Relaxed structures from a DFT study of interstitial P in ZnInGaO4 (R3m)

They can include metastable forms and reference structures, such as a clean host or a free molecule. Learned potentials proposed many of the starting structures, and made any amorphous part.

A periodic cell (Ga9In9O36PZn9, charge +5), relaxed in HSE06:
64
Lattice="-4.966 -8.6013 0 4.966 -8.6013 0 -1.6553 -4.7785 8.5883" pbc="T T T"
Zn 1.601 -8.537 -0.001
Zn 3.228 -5.718 -0.001
O 1.626 -12.408 0.193
Zn -0.289 -11.301 0.224
Zn -3.283 -5.991 0.244
Zn -1.417 -2.762 0.244
O -0.054 -15.298 0.519
O -1.749 -12.425 0.55
O -3.313 -9.555 0.504
O -0.047 -9.475 0.549
O 3.29 -9.506 0.518
O -1.587 -6.701 0.619
O 1.597 -6.656 0.579
O 0.045 -3.877 0.619
O 0.046 -11.493 2.347
Ga -0.052 -15.183 2.432
O 1.647 -14.232 2.382
O 3.219 -11.51 2.382
Ga -3.253 -9.589 2.396
Ga 3.192 -9.564 2.431
O -0.031 -17.184 2.526
O -1.703 -14.312 2.503
Ga -1.689 -12.421 2.515
Ga -0.019 -9.528 2.515
O 1.612 -8.57 2.502
Ga 1.628 -6.673 2.533
O -3.333 -11.469 2.572
O -1.665 -8.579 2.572
Ga -1.655 -6.68 2.59
Ga -0.006 -3.826 2.59
Ga 1.616 -12.4 2.773
O -0.016 -5.723 2.784
O 0.016 -15.16 4.407
O -1.582 -12.376 4.434
O -3.272 -9.577 4.417
O -0.004 -9.642 4.434
O 3.205 -9.635 4.407
In -0.043 -17.177 4.648
O -3.205 -15.351 4.565
O 1.611 -12.398 4.592
O -5.034 -12.264 4.565
O -1.827 -6.709 4.565
In -3.249 -11.475 5.417
In -1.617 -8.649 5.417
In -1.658 -14.239 5.472
In 1.571 -8.646 5.472
In -0.02 -5.721 5.502
In 1.611 -14.281 5.619
In 3.241 -11.455 5.617
In -0.031 -11.449 5.649
O -3.327 -13.331 6.53
O -0.049 -7.652 6.53
O -0.05 -13.408 6.616
O -1.729 -10.468 6.565
O 1.657 -10.453 6.616
O -1.666 -4.77 6.597
O -1.291 -16.454 6.724
O -0.031 -18.649 6.753
O 1.24 -16.448 6.756
P -0.032 -17.182 7.258
Zn -3.325 -13.336 8.498
Zn -1.662 -10.509 8.527
Zn -0.044 -7.655 8.498
Zn -1.658 -4.776 8.544

A periodic cell (Ga9In9O36PZn9, charge +4, net moment 1 μB), relaxed in HSE06:
64
Lattice="-4.966 -8.6013 0 4.966 -8.6013 0 -1.6553 -4.7785 8.5883" pbc="T T T"
Zn 1.599 -8.537 0
Zn 3.227 -5.717 0
O 1.63 -12.411 0.198
Zn -0.285 -11.303 0.213
Zn -3.282 -6.003 0.236
Zn -1.407 -2.757 0.236
O -0.059 -15.299 0.517
O -1.749 -12.424 0.549
O -3.314 -9.555 0.504
O -0.047 -9.476 0.548
O 3.289 -9.503 0.516
O -1.582 -6.706 0.618
O 1.598 -6.656 0.58
O 0.051 -3.878 0.618
O 0.045 -11.493 2.343
Ga -0.052 -15.179 2.431
O 1.646 -14.231 2.372
O 3.217 -11.51 2.372
Ga -3.256 -9.587 2.4
Ga 3.189 -9.566 2.43
O -0.035 -17.181 2.521
O -1.705 -14.308 2.5
Ga -1.689 -12.417 2.516
Ga -0.022 -9.53 2.516
O 1.608 -8.57 2.499
Ga 1.626 -6.672 2.534
O -3.333 -11.467 2.569
O -1.666 -8.58 2.569
Ga -1.656 -6.68 2.59
Ga -0.007 -3.825 2.59
Ga 1.617 -12.4 2.77
O -0.018 -5.723 2.777
O 0.017 -15.149 4.406
O -1.583 -12.372 4.436
O -3.275 -9.576 4.419
O -0.008 -9.643 4.436
O 3.197 -9.64 4.405
In -0.051 -17.172 4.643
O -3.208 -15.349 4.559
O 1.611 -12.397 4.591
O -5.036 -12.265 4.559
O -1.827 -6.707 4.559
In -3.254 -11.473 5.425
In -1.622 -8.645 5.425
In -1.66 -14.237 5.476
In 1.569 -8.644 5.476
In -0.021 -5.72 5.497
In 1.613 -14.281 5.626
In 3.243 -11.456 5.625
In -0.032 -11.448 5.656
O -3.33 -13.331 6.532
O -0.05 -7.651 6.533
O -0.05 -13.406 6.622
O -1.731 -10.467 6.571
O 1.655 -10.453 6.621
O -1.662 -4.772 6.599
O -1.281 -16.461 6.73
O -0.018 -18.661 6.767
O 1.254 -16.456 6.769
P -0.021 -17.19 7.262
Zn -3.326 -13.34 8.497
Zn -1.662 -10.509 8.528
Zn -0.041 -7.652 8.497
Zn -1.657 -4.777 8.544

A periodic cell (Ga9In9O36PZn9, charge +3), relaxed in HSE06:
64
Lattice="-4.966 -8.6013 0 4.966 -8.6013 0 -1.6553 -4.7785 8.5883" pbc="T T T"
Zn -4.772 -8.546 0.125
Zn -1.617 -3.083 0.126
Zn 1.465 -8.504 0.165
O 3.313 -9.57 0.355
O 0.028 -15.218 0.499
O 1.594 -12.503 0.5
O -1.645 -12.443 0.513
O -1.671 -6.694 0.48
O -3.232 -9.617 0.593
O -0.067 -9.616 0.58
O 1.661 -6.622 0.579
O 0.081 -3.881 0.592
Ga -1.57 -6.752 2.341
O -0.028 -17.217 2.392
Ga -0.083 -15.319 2.356
Ga 1.629 -12.356 2.356
O 3.301 -11.455 2.39
O 1.67 -8.622 2.421
O -1.654 -14.35 2.541
Ga -1.649 -12.44 2.485
O 0.003 -11.481 2.542
Ga -3.279 -9.587 2.526
Ga -0.016 -9.585 2.536
Ga 3.307 -9.567 2.51
Ga 1.661 -6.68 2.536
Ga 0.032 -3.855 2.526
O 1.669 -14.354 2.644
O -3.289 -11.493 2.58
O -1.633 -8.595 2.558
O -0.005 -5.776 2.561
O 0.249 -15.192 4.298
O 1.685 -12.705 4.299
O -1.89 -6.569 4.328
O -1.641 -18.179 4.442
P 1.666 -14.353 4.44
O -5.024 -12.449 4.444
O -3.328 -9.513 4.444
O -3.307 -15.303 4.473
O -1.619 -12.457 4.458
O 0.002 -9.571 4.473
In -3.31 -11.48 5.458
In 1.656 -8.613 5.486
In 0.021 -17.242 5.556
In -1.689 -14.297 5.56
In -0.06 -11.476 5.56
In 3.345 -11.484 5.556
In -1.679 -8.643 5.55
In 0.014 -5.71 5.55
O -1.601 -16.222 6.503
O 1.651 -10.588 6.503
O -4.945 -10.536 6.52
O -0.06 -7.622 6.522
O -3.329 -13.358 6.563
O -1.693 -10.525 6.563
O -3.31 -7.88 6.739
O -1.462 -4.679 6.738
In 1.634 -14.335 6.835
O -0.215 -13.267 6.752
Zn -4.945 -10.537 8.425
Zn -1.688 -16.25 8.496
Zn -3.306 -13.418 8.504
Zn -1.632 -10.517 8.503
Zn 1.63 -10.502 8.496
Zn 0.016 -7.668 8.529

A periodic cell (Ga9In9O36PZn9, charge +1), relaxed in HSE06:
64
Lattice="-4.966 -8.6013 0 4.966 -8.6013 0 -1.6553 -4.7785 8.5883" pbc="T T T"
Zn 1.677 -8.541 0.009
Zn -3.298 -5.923 0.082
Zn -0.327 -11.197 0.316
O -3.303 -9.538 0.544
O 1.699 -6.641 0.546
O -0.035 -3.8 0.55
O -0.045 -15.356 0.602
O -1.785 -12.401 0.631
O 3.33 -9.531 0.574
O -0.022 -9.363 0.634
O -1.591 -6.676 0.605
O 1.643 -14.198 2.327
O 3.18 -11.521 2.343
O 0.04 -11.463 2.4
Ga -0.014 -15.242 2.501
O -1.653 -14.306 2.528
O -3.357 -11.459 2.526
Ga -3.275 -9.569 2.473
Ga 3.275 -9.581 2.505
O -1.677 -8.559 2.542
O 1.669 -8.565 2.514
Ga 1.68 -6.662 2.502
Ga -1.626 -6.646 2.531
O 0.042 -5.714 2.517
Ga -0.044 -3.814 2.51
Ga -1.715 -12.42 2.567
Ga -0.004 -9.462 2.568
O 0.019 -17.203 2.675
Ga 1.62 -12.396 2.795
O 0.044 -15.154 4.427
O -5.031 -12.393 4.435
O -3.176 -9.636 4.433
O 3.226 -9.648 4.427
O -1.674 -6.626 4.427
O -3.261 -15.31 4.474
O -1.622 -12.402 4.475
O -0.017 -9.592 4.458
O 1.641 -12.413 4.612
In 0.16 -17.163 5.079
In -1.647 -14.315 5.528
In -3.297 -11.505 5.538
In -1.613 -8.586 5.532
In 1.608 -8.623 5.475
In 0.007 -5.711 5.486
In 1.687 -14.31 5.632
In -0.042 -11.479 5.641
In 3.334 -11.438 5.674
O -3.153 -7.583 6.541
O -3.293 -13.415 6.56
O -0.024 -13.414 6.636
O -1.667 -10.497 6.609
O 1.561 -10.511 6.584
O 0.011 -7.627 6.552
O -1.628 -4.788 6.612
O -4.861 -10.914 6.751
O -1.949 -16.032 6.878
P -1.005 -17.429 7.139
Zn -3.262 -19.042 8.538
O -0.142 -17.067 8.489
Zn -3.339 -13.303 8.511
Zn -3.269 -7.588 8.484
Zn -0.073 -7.629 8.517
Zn -1.652 -4.796 8.547
Zn -1.62 -10.487 8.568

A periodic cell (Ga9In9O36PZn9, charge +2, net moment 1 μB), relaxed in HSE06:
64
Lattice="-4.966 -8.6013 0 4.966 -8.6013 0 -1.6553 -4.7785 8.5883" pbc="T T T"
O 3.265 -9.577 0.113
Zn 1.312 -8.328 0.284
Zn -1.569 -3.272 0.291
O -1.585 -12.376 0.549
O -3.347 -9.55 0.55
O -1.624 -6.674 0.543
O 0.013 -15.325 0.556
O 1.65 -12.584 0.61
O -0.152 -9.488 0.594
O 1.686 -6.541 0.581
O 0.165 -3.847 0.613
O -0.097 -17.266 2.432
O 3.337 -11.416 2.374
O 1.703 -8.605 2.359
Ga -0.015 -15.329 2.489
O -1.624 -14.305 2.542
Ga -1.601 -12.396 2.508
Ga 1.642 -12.418 2.517
O 0.031 -11.432 2.478
Ga -3.336 -9.541 2.514
Ga -0.041 -9.544 2.533
Ga -1.611 -6.705 2.475
O 0.012 -5.717 2.534
O -3.238 -11.434 2.619
O -1.694 -8.597 2.557
Ga 1.679 -6.627 2.562
Ga 0.089 -3.812 2.591
O 1.677 -14.359 2.671
Ga 3.275 -9.57 2.716
O 1.671 -12.303 4.438
O 0.072 -9.522 4.439
O -1.552 -6.755 4.449
O -3.325 -15.341 4.46
O -0.001 -15.342 4.452
O -4.964 -12.386 4.487
O -1.534 -12.438 4.527
O -3.327 -9.452 4.525
O -1.71 -18.191 4.557
In 1.767 -14.284 5.071
In -1.693 -14.372 5.43
In -0.054 -17.226 5.523
In -3.278 -11.449 5.51
In 0.036 -11.383 5.5
In -1.578 -8.618 5.45
In 0.03 -5.725 5.548
In 3.335 -11.47 5.64
In 1.636 -8.597 5.64
O -1.669 -4.809 6.492
O -1.673 -16.237 6.56
O -3.266 -13.369 6.552
O -4.924 -10.49 6.594
O -1.632 -10.473 6.567
O 1.637 -10.54 6.629
O -0.035 -7.641 6.599
O 1.5 -15.92 6.728
O 0.224 -13.691 6.684
P 0.592 -14.941 7.631
Zn -3.409 -13.353 8.515
Zn -4.969 -10.605 8.534
Zn -1.637 -10.48 8.534
Zn -1.608 -4.764 8.459
Zn -3.25 -19.05 8.587
Zn -4.878 -16.216 8.552
Zn -1.573 -16.187 8.565

A periodic cell (Ga9In9O36PZn9, charge -1), relaxed in HSE06:
64
Lattice="-4.966 -8.6013 0 4.966 -8.6013 0 -1.6553 -4.7785 8.5883" pbc="T T T"
O -1.604 -6.661 0.507
O 0.124 -15.462 0.579
O 1.8 -12.348 0.568
O -3.297 -9.494 0.589
O 3.334 -9.525 0.562
O 0.052 -9.403 0.588
O 1.693 -6.694 0.556
O -0.114 -3.788 0.586
O -2.399 -12.355 0.861
O 1.681 -14.305 2.356
Ga 0.032 -15.267 2.493
Ga 1.633 -12.395 2.473
O -0.079 -11.433 2.492
Ga -3.322 -9.502 2.547
O -1.652 -8.573 2.514
O 1.677 -8.569 2.497
Ga 1.697 -6.663 2.534
Ga -1.631 -6.647 2.459
O 0.05 -5.694 2.484
Ga -0.022 -3.772 2.523
O -0.014 -17.197 2.607
O -1.622 -14.296 2.551
Ga -1.759 -12.36 2.62
O 3.301 -11.405 2.624
Ga 0.012 -9.506 2.554
Ga 3.302 -9.515 2.572
O -3.429 -11.35 2.745
O 0.086 -15.22 4.387
O 1.605 -12.484 4.356
O -1.662 -6.635 4.381
O -1.706 -18.09 4.53
O -3.308 -15.315 4.5
O -4.967 -12.433 4.486
O -1.706 -12.385 4.505
O -3.273 -9.504 4.507
O 0.041 -9.502 4.496
In 0.039 -17.166 5.444
In 3.314 -11.476 5.392
In -1.632 -14.305 5.454
In 1.665 -14.304 5.508
In -0.025 -11.472 5.454
In -1.652 -8.556 5.478
In 0.001 -5.71 5.477
In -3.335 -11.424 5.603
In 1.656 -8.585 5.796
O 1.656 -10.864 6.444
O -1.346 -16.063 6.492
O -3.309 -13.363 6.583
O -0.003 -13.361 6.569
O -4.984 -10.478 6.587
O -1.637 -10.476 6.59
O -3.278 -7.591 6.555
O -0.208 -7.498 6.576
O -1.655 -4.774 6.551
P -2.901 -17.387 8.312
Zn 1.774 -10.976 8.388
Zn 1.675 -16.168 8.486
Zn -1.287 -15.941 8.468
Zn -3.294 -13.35 8.544
Zn 0.038 -13.329 8.53
Zn -0.337 -7.439 8.475
Zn -1.629 -4.839 8.49
Zn -0.009 -19.059 8.572
Zn -1.589 -10.468 8.564

A periodic cell (Ga9In9O36PZn9, net moment 1 μB), relaxed in HSE06:
64
Lattice="-4.966 -8.6013 0 4.966 -8.6013 0 -1.6553 -4.7785 8.5883" pbc="T T T"
O -1.623 -6.673 0.525
O 0.088 -15.408 0.581
O 1.857 -12.381 0.592
O -3.312 -9.494 0.581
O 0.026 -9.454 0.576
O 3.324 -9.519 0.56
O 1.644 -6.691 0.565
O -0.075 -3.8 0.592
O -2.242 -12.326 0.715
O 1.668 -14.308 2.398
O -0.058 -11.459 2.437
Ga 0.022 -15.263 2.516
O -1.643 -14.288 2.482
Ga 1.658 -12.402 2.509
Ga -3.324 -9.518 2.542
Ga 0 -9.528 2.544
O -1.655 -8.585 2.519
O 1.659 -8.573 2.496
Ga -1.643 -6.657 2.477
Ga 1.67 -6.663 2.543
O 0.03 -5.696 2.508
Ga -0.017 -3.776 2.537
O -0.016 -17.192 2.598
Ga -1.73 -12.375 2.601
O -3.378 -11.391 2.648
O 3.314 -11.399 2.627
Ga 3.298 -9.513 2.568
O 0.043 -15.213 4.409
O 1.611 -12.445 4.399
O -1.676 -6.639 4.398
O -1.719 -18.081 4.538
O -3.3 -15.296 4.497
O -4.96 -12.406 4.489
O -1.692 -12.385 4.495
O -3.298 -9.526 4.493
O 0.028 -9.53 4.487
In 3.311 -11.46 5.438
In 0.028 -17.162 5.459
In -1.641 -14.284 5.494
In 1.654 -14.299 5.518
In -0.031 -11.469 5.496
In -1.672 -8.56 5.47
In -0.015 -5.696 5.478
In -3.335 -11.425 5.603
In 1.615 -8.56 5.67
O 1.645 -10.825 6.533
O -1.347 -16.044 6.552
O -3.32 -13.361 6.587
O -0.003 -13.35 6.591
O -4.991 -10.469 6.594
O -1.651 -10.468 6.591
O -3.288 -7.594 6.559
O -0.195 -7.509 6.559
O -1.661 -4.761 6.561
P -2.827 -17.367 8.15
Zn 1.715 -11.04 8.444
Zn -1.129 -15.952 8.495
Zn -3.307 -13.354 8.547
Zn 0.011 -13.339 8.548
Zn -3.244 -7.568 8.494
Zn -0.339 -7.439 8.463
Zn -1.633 -4.817 8.504
Zn 0.003 -19.068 8.573
Zn -1.636 -10.471 8.56

A periodic cell (Ga9In9O36PZn9, charge +2, net moment 1 μB), relaxed in HSE06:
64
Lattice="-4.966 -8.6013 0 4.966 -8.6013 0 -1.6553 -4.7785 8.5883" pbc="T T T"
Zn 1.67 -8.558 0.004
Zn -3.289 -5.967 0.08
Zn -0.387 -11.177 0.355
O -3.293 -9.548 0.53
O -0.052 -15.343 0.577
O -1.779 -12.432 0.616
O 3.327 -9.538 0.562
O -0.016 -9.367 0.642
O -1.595 -6.685 0.61
O 1.672 -6.667 0.557
O -0.04 -3.813 0.552
O 1.641 -14.196 2.328
O 0.036 -11.47 2.401
O 3.181 -11.519 2.356
Ga -3.255 -9.584 2.449
Ga -0.016 -15.224 2.479
O -1.664 -14.313 2.529
O -3.353 -11.469 2.503
Ga 3.273 -9.583 2.488
O -1.67 -8.564 2.545
Ga -1.632 -6.653 2.54
Ga 1.669 -6.671 2.512
O 0.034 -5.721 2.548
Ga -0.04 -3.82 2.515
O 0.031 -17.198 2.643
Ga -1.718 -12.428 2.572
Ga -0.003 -9.47 2.578
O 1.671 -8.574 2.552
Ga 1.616 -12.396 2.805
O -1.684 -18.214 4.434
O 0.026 -15.159 4.419
O -5.016 -12.387 4.447
O -3.168 -9.656 4.417
O -1.691 -6.638 4.443
O -3.247 -15.31 4.494
O -1.616 -12.378 4.474
O -0.02 -9.605 4.467
O 1.64 -12.404 4.622
In 0.174 -17.175 4.941
In 1.59 -8.622 5.442
In -1.651 -14.269 5.501
In -1.631 -8.592 5.544
In 0.003 -5.717 5.495
In 1.677 -14.324 5.64
In -3.298 -11.492 5.56
In -0.021 -11.457 5.666
In 3.342 -11.459 5.652
O -3.236 -7.626 6.535
O -3.298 -13.4 6.565
O -0.027 -13.405 6.632
O -1.659 -10.497 6.623
O 1.642 -10.462 6.605
O 0.006 -7.635 6.553
O -1.63 -4.795 6.615
O -4.894 -10.786 6.733
O -1.907 -16.046 6.913
P -0.902 -17.303 7.102
O -0.183 -17.094 8.49
Zn -3.328 -13.308 8.517
Zn -3.237 -7.585 8.494
Zn -0.073 -7.648 8.52
Zn -1.646 -4.8 8.549
Zn -1.633 -10.496 8.58
Zn 1.647 -10.482 8.572

A periodic cell (Ga9In9O36PZn9, charge +5), relaxed in DD-RSH-CAM:
64
Lattice="-4.966 -8.6013 0 4.966 -8.6013 0 -1.6553 -4.7785 8.5883" pbc="T T T"
O 1.626 -12.407 0.177
Zn -0.261 -11.317 0.24
Zn -3.29 -5.961 0.26
Zn -1.446 -2.77 0.26
O -0.056 -15.297 0.538
O -3.318 -9.552 0.515
O 3.288 -9.505 0.537
O -1.749 -12.421 0.563
O -0.049 -9.477 0.563
O -1.596 -6.697 0.631
O 1.598 -6.656 0.588
O 0.037 -3.87 0.631
O 0.05 -11.495 2.345
Ga -0.055 -15.187 2.438
O 1.644 -14.228 2.386
O 3.213 -11.511 2.386
Ga -3.255 -9.588 2.4
Ga 3.194 -9.56 2.438
O -0.031 -17.184 2.529
O -1.703 -14.312 2.509
Ga -1.691 -12.422 2.514
Ga -0.019 -9.525 2.514
O 1.612 -8.569 2.508
Ga 1.629 -6.673 2.534
O -3.333 -11.468 2.571
O -1.665 -8.58 2.571
Ga -1.651 -6.682 2.591
Ga -0.003 -3.829 2.592
Ga 1.614 -12.399 2.782
O -0.014 -5.725 2.767
O 0.016 -15.16 4.406
O -1.58 -12.377 4.427
O -3.266 -9.581 4.419
O -0.002 -9.644 4.427
O 3.205 -9.635 4.406
In -0.038 -17.18 4.639
O -3.203 -15.352 4.571
O 1.61 -12.397 4.593
O -5.03 -12.264 4.564
O -1.825 -6.713 4.564
In -3.236 -11.48 5.407
In -1.607 -8.658 5.407
In -1.654 -14.229 5.459
In 1.565 -8.653 5.459
In -0.018 -5.722 5.512
In 1.61 -14.274 5.604
In 3.235 -11.459 5.604
In -0.032 -11.448 5.642
O -3.325 -13.33 6.519
O -0.048 -7.655 6.52
O -0.047 -13.407 6.601
O -1.724 -10.471 6.555
O 1.656 -10.456 6.601
O -1.668 -4.769 6.583
O -0.029 -18.634 6.748
O -1.277 -16.462 6.724
O 1.228 -16.457 6.751
P -0.031 -17.182 7.248
Zn 3.302 -13.374 8.543
Zn -3.324 -13.334 8.505
Zn -1.665 -10.507 8.533
Zn -0.045 -7.656 8.505
Zn -0.056 -13.318 8.586
Zn 1.574 -10.494 8.586

A periodic cell (Ga9In9O36PZn9, charge +4, net moment 1 μB), relaxed in DD-RSH-CAM:
64
Lattice="-4.966 -8.6013 0 4.966 -8.6013 0 -1.6553 -4.7785 8.5883" pbc="T T T"
O 1.629 -12.41 0.186
Zn -0.259 -11.318 0.23
Zn -3.289 -5.973 0.253
Zn -1.436 -2.766 0.253
O -0.06 -15.298 0.536
O -3.318 -9.552 0.515
O 3.288 -9.501 0.535
O -1.748 -12.421 0.562
O -0.049 -9.478 0.561
O -1.592 -6.702 0.629
O 1.599 -6.657 0.588
O 0.043 -3.871 0.629
O 0.047 -11.494 2.342
Ga -0.055 -15.183 2.437
O 1.643 -14.227 2.378
O 3.212 -11.51 2.378
Ga -3.257 -9.586 2.403
Ga 3.191 -9.561 2.437
O -0.034 -17.182 2.527
O -1.705 -14.308 2.505
Ga -1.691 -12.418 2.515
Ga -0.022 -9.527 2.515
O 1.608 -8.57 2.504
Ga 1.627 -6.672 2.534
O -3.332 -11.466 2.566
O -1.666 -8.582 2.566
Ga -1.652 -6.682 2.59
Ga -0.004 -3.827 2.591
Ga 1.614 -12.399 2.778
O -0.016 -5.724 2.758
O 0.016 -15.152 4.404
O -1.583 -12.373 4.429
O -3.27 -9.579 4.42
O -0.007 -9.643 4.429
O 3.199 -9.638 4.404
In -0.045 -17.175 4.638
O -3.208 -15.349 4.563
O 1.61 -12.397 4.592
O -5.031 -12.265 4.558
O -1.824 -6.711 4.558
In -3.243 -11.476 5.415
In -1.613 -8.654 5.415
In -1.657 -14.228 5.462
In 1.563 -8.651 5.462
In -0.019 -5.721 5.508
In 1.612 -14.275 5.609
In 3.238 -11.459 5.609
In -0.033 -11.447 5.648
O -3.326 -13.33 6.522
O -0.049 -7.654 6.522
O -0.047 -13.404 6.605
O -1.725 -10.47 6.56
O 1.655 -10.457 6.605
O -1.665 -4.77 6.585
O -1.267 -16.47 6.732
O -0.017 -18.645 6.766
O 1.242 -16.465 6.768
P -0.02 -17.191 7.256
Zn 3.302 -13.374 8.542
Zn -3.324 -13.338 8.503
Zn -1.665 -10.507 8.535
Zn -0.043 -7.654 8.503
Zn -0.056 -13.318 8.585
Zn 1.574 -10.494 8.585

A periodic cell (Ga9In9O36PZn9, charge +3), relaxed in DD-RSH-CAM:
64
Lattice="-4.966 -8.6013 0 4.966 -8.6013 0 -1.6553 -4.7785 8.5883" pbc="T T T"
Zn -4.789 -8.554 0.13
Zn -1.617 -3.061 0.129
Zn 1.483 -8.515 0.17
O 3.309 -9.567 0.324
O 0.029 -15.223 0.51
O 1.6 -12.5 0.51
O -1.649 -12.44 0.525
O -1.671 -6.694 0.495
O -3.239 -9.613 0.602
O -0.061 -9.61 0.59
O 1.66 -6.63 0.59
O 0.073 -3.878 0.602
Ga -1.568 -6.753 2.348
O -0.04 -17.223 2.384
Ga -0.083 -15.323 2.359
Ga 1.631 -12.354 2.359
O 3.299 -11.441 2.382
O 1.675 -8.625 2.429
O -1.653 -14.348 2.529
Ga -1.649 -12.44 2.497
O 0.002 -11.482 2.529
Ga -3.279 -9.587 2.53
Ga -0.019 -9.589 2.54
Ga 3.306 -9.566 2.544
O -1.632 -8.599 2.544
Ga 1.663 -6.676 2.54
O 0 -5.773 2.544
Ga 0.032 -3.853 2.53
O 1.67 -14.354 2.63
O -3.289 -11.493 2.57
O 0.273 -15.185 4.273
O 1.691 -12.731 4.275
O -1.906 -6.559 4.304
P 1.668 -14.354 4.406
O -5.023 -12.448 4.446
O -3.329 -9.514 4.446
O -1.638 -18.181 4.464
O -3.306 -15.301 4.476
O -1.621 -12.457 4.468
O -0.001 -9.574 4.476
In -3.31 -11.481 5.459
In 1.654 -8.613 5.475
In 0.025 -17.245 5.565
In -1.693 -14.292 5.572
In -0.067 -11.475 5.571
In 3.35 -11.487 5.566
In -1.682 -8.648 5.557
In 0.018 -5.705 5.557
O -1.596 -16.219 6.491
O 1.65 -10.595 6.492
O -4.943 -10.537 6.517
O -0.065 -7.619 6.505
O -3.33 -13.358 6.561
O -1.694 -10.524 6.56
O -0.216 -13.267 6.746
O -3.309 -7.885 6.731
O -1.457 -4.679 6.732
In 1.636 -14.336 6.788
Zn -4.946 -10.535 8.434
Zn -1.688 -16.249 8.506
Zn -3.307 -13.417 8.521
Zn -1.632 -10.517 8.52
Zn 1.63 -10.502 8.507
Zn 0.013 -7.666 8.54

A periodic cell (Ga9In9O36PZn9, charge +2, net moment 1 μB), relaxed in DD-RSH-CAM:
64
Lattice="-4.966 -8.6013 0 4.966 -8.6013 0 -1.6553 -4.7785 8.5883" pbc="T T T"
Zn 1.659 -8.56 0.006
Zn 0.015 -5.718 0.001
Zn -3.293 -5.959 0.072
Zn -0.332 -11.218 0.376
O -3.3 -9.548 0.54
O -0.052 -15.333 0.589
O -1.769 -12.431 0.632
O 3.324 -9.536 0.576
O -1.606 -6.691 0.62
O 1.667 -6.671 0.567
O -0.037 -3.809 0.565
O -0.02 -9.388 0.653
O 1.64 -14.19 2.339
O 0.044 -11.476 2.411
O 3.179 -11.52 2.372
Ga -3.254 -9.585 2.449
Ga -0.018 -15.212 2.477
O -1.672 -14.313 2.528
O -3.354 -11.469 2.503
Ga 3.264 -9.585 2.489
O -1.67 -8.565 2.543
O 1.663 -8.574 2.547
Ga -1.63 -6.654 2.543
Ga 1.665 -6.673 2.516
O 0.033 -5.722 2.533
Ga -0.038 -3.822 2.522
O 0.029 -17.193 2.642
Ga -1.723 -12.429 2.576
Ga -0.007 -9.471 2.58
Ga 1.622 -12.398 2.83
O 0.024 -15.146 4.414
O -5.016 -12.394 4.447
O -3.169 -9.654 4.415
O 3.269 -9.614 4.426
O -1.683 -6.634 4.439
O -3.248 -15.313 4.499
O -1.624 -12.377 4.474
O -0.025 -9.604 4.466
O 1.639 -12.402 4.639
In 0.163 -17.172 4.902
In 1.583 -8.628 5.437
In -1.656 -14.259 5.492
In -1.632 -8.591 5.541
In 0 -5.715 5.501
In 1.683 -14.32 5.638
In -3.303 -11.489 5.56
In -0.028 -11.457 5.664
In 3.344 -11.458 5.653
O -3.207 -7.605 6.531
O 0.009 -7.637 6.543
O -3.295 -13.401 6.558
O -0.032 -13.407 6.621
O -1.662 -10.497 6.617
O 1.636 -10.462 6.594
O -1.632 -4.791 6.609
O -4.9 -10.805 6.725
O -1.895 -16.058 6.918
P -0.877 -17.268 7.061
O -0.181 -17.104 8.448
Zn -3.323 -13.319 8.526
Zn -3.224 -7.577 8.49
Zn -0.061 -7.649 8.528
Zn 1.636 -10.483 8.573
Zn -1.65 -4.792 8.552

A periodic cell (Ga9In9O36PZn9, charge +1), relaxed in DD-RSH-CAM:
64
Lattice="-4.966 -8.6013 0 4.966 -8.6013 0 -1.6553 -4.7785 8.5883" pbc="T T T"
Zn 1.672 -8.543 0.014
Zn -3.304 -5.918 0.07
Zn -0.296 -11.215 0.338
O -0.043 -15.351 0.612
O -1.775 -12.397 0.642
O -3.308 -9.538 0.556
O 3.327 -9.533 0.585
O -0.026 -9.372 0.645
O -1.604 -6.677 0.613
O 1.696 -6.643 0.555
O -0.037 -3.796 0.559
O 1.642 -14.192 2.337
O 0.045 -11.466 2.408
O 3.18 -11.522 2.36
Ga -0.015 -15.234 2.499
O -1.656 -14.307 2.53
O -3.357 -11.459 2.521
Ga -3.275 -9.57 2.475
Ga 3.267 -9.583 2.505
O -1.678 -8.559 2.537
O 1.665 -8.563 2.513
Ga 1.678 -6.662 2.504
Ga -1.626 -6.646 2.53
O 0.041 -5.716 2.507
Ga -0.042 -3.817 2.512
Ga -1.718 -12.422 2.569
Ga -0.006 -9.46 2.569
O 0.016 -17.201 2.678
Ga 1.624 -12.397 2.814
O 0.039 -15.153 4.423
O -5.027 -12.402 4.431
O -3.173 -9.64 4.427
O 3.221 -9.645 4.423
O -1.666 -6.624 4.422
O -3.258 -15.315 4.477
O -1.623 -12.4 4.471
O -0.023 -9.589 4.452
O 1.641 -12.413 4.623
In 0.174 -17.169 5.043
In -1.648 -14.305 5.525
In -3.294 -11.503 5.538
In -1.618 -8.592 5.528
In 1.592 -8.63 5.471
In 0.007 -5.711 5.491
In 1.691 -14.312 5.628
In -0.045 -11.474 5.641
In 3.337 -11.44 5.676
O -3.141 -7.574 6.533
O 0.008 -7.63 6.545
O -3.29 -13.417 6.552
O -0.025 -13.412 6.628
O -1.665 -10.499 6.608
O 1.561 -10.511 6.577
O -1.63 -4.79 6.608
O -4.86 -10.928 6.738
O -1.937 -16.034 6.879
P -1.005 -17.4 7.117
Zn -3.267 -19.043 8.54
O -0.147 -17.064 8.457
Zn -3.337 -13.308 8.518
Zn -3.264 -7.584 8.479
Zn -0.065 -7.63 8.527
Zn -1.626 -10.488 8.581
Zn -1.654 -4.792 8.553
